Computed properties of Fe3Co3Pt2 (Pmm2)

Fe3Co3Pt2 was derived from Mo3Co3Pt2 (Pmm2; itself made from Mo3Al by substitution) by replacing Mo by Fe.

How was it computed?
Structure relaxed by PBEsol in a DFT program. Also run on that structure: the hybrid HSE06. Relaxed separately: the machine-learned potential MACE-MPA-0.

Computing times, on virtual CPUs of a shared AMD EPYC server
Method | k-points | One run
PBEsol | 7×7×7 | 2.1 min on 1 CPU
r2SCAN | 7×7×7 | 1.8 min on 1 CPU
HSE06 | 6×6×6 | 2.3 min on 8 CPUs
MACE-MPA-0 | n/a | under 1 s on 1 CPU
PBEsol+DMFT (w2dynamics) | 8×8×8 | not given
One run is the wall time to compute the 8-atom cell from scratch, at fixed geometry with those k-points, plus any analysis of its bands, orbitals and charges, which differs between methods. DMFT's k-points and times are for primitive cells, which can have fewer atoms, and one run covers its bands and all the iterations of its loop.

HSE06 tends to make a metal's bands too wide and its moments too large, so a GGA is often nearer to measurement. The density of states is a broadened average over interpolated bands, and can be 20% or more from the value at the Fermi level itself. Bulk Fe3Co3Pt2 was computed with parallel spins. At its relaxed geometry under PBEsol, the lower of two antiparallel starts ends about 115 meV per magnetic atom higher, and no other order was tried. The k-mesh alone can make changes of about 3% in the density of states, so its trend here is hardly resolved.

Where are the atoms?
data_Fe3Co3Pt2
_symmetry_space_group_name_H-M 'Pmm2'
_symmetry_Int_Tables_number 25
_cell_length_a 4.607
_cell_length_b 4.631
_cell_length_c 4.612
_cell_angle_alpha 90
_cell_angle_beta 90
_cell_angle_gamma 90
loop_
_atom_site_label
_atom_site_fract_x
_atom_site_fract_y
_atom_site_fract_z
Co1 0 0.5 0.7544
Co2 0.251 0 0.5056
Fe1 0 0.5 0.2519
Fe2 0.5 0.25 0.9927
Pt1 0 0 0.0023
Pt2 0.5 0.5 0.4947

What does the calculation predict?
Formation energy (eV/atom): PBEsol gives −0.003, MACE-MPA-0 gives −0.029
Spin moment per atom (μB): PBEsol gives 1.76, HSE06 gives 1.99
Volume per atom (Å³): PBEsol gives 12.30, MACE-MPA-0 gives 12.96
Density of states at E_F (states/eV per atom): PBEsol gives 0.97, HSE06 gives 0.37

It has no band gap in PBEsol, and the states at the Fermi level are mainly Co d and Fe d. It has none in HSE06 either. Dynamical mean-field theory (PBEsol+DMFT in w2dynamics; U = 7.3 eV and J = 0.88 eV on Co d; U = 6.6 eV and J = 0.82 eV on Fe d) describes the paramagnet at 600 K. Such results depend on U and J. The paramagnet is a bad metal, in which d electrons of Fe scatter too strongly to form quasiparticles, so it has no mass enhancement. It has unscreened d moments of up to 2.5 μB.

What is known of its stability?
At 0 K, MACE-MPA-0 finds almost no stiffness against one strain.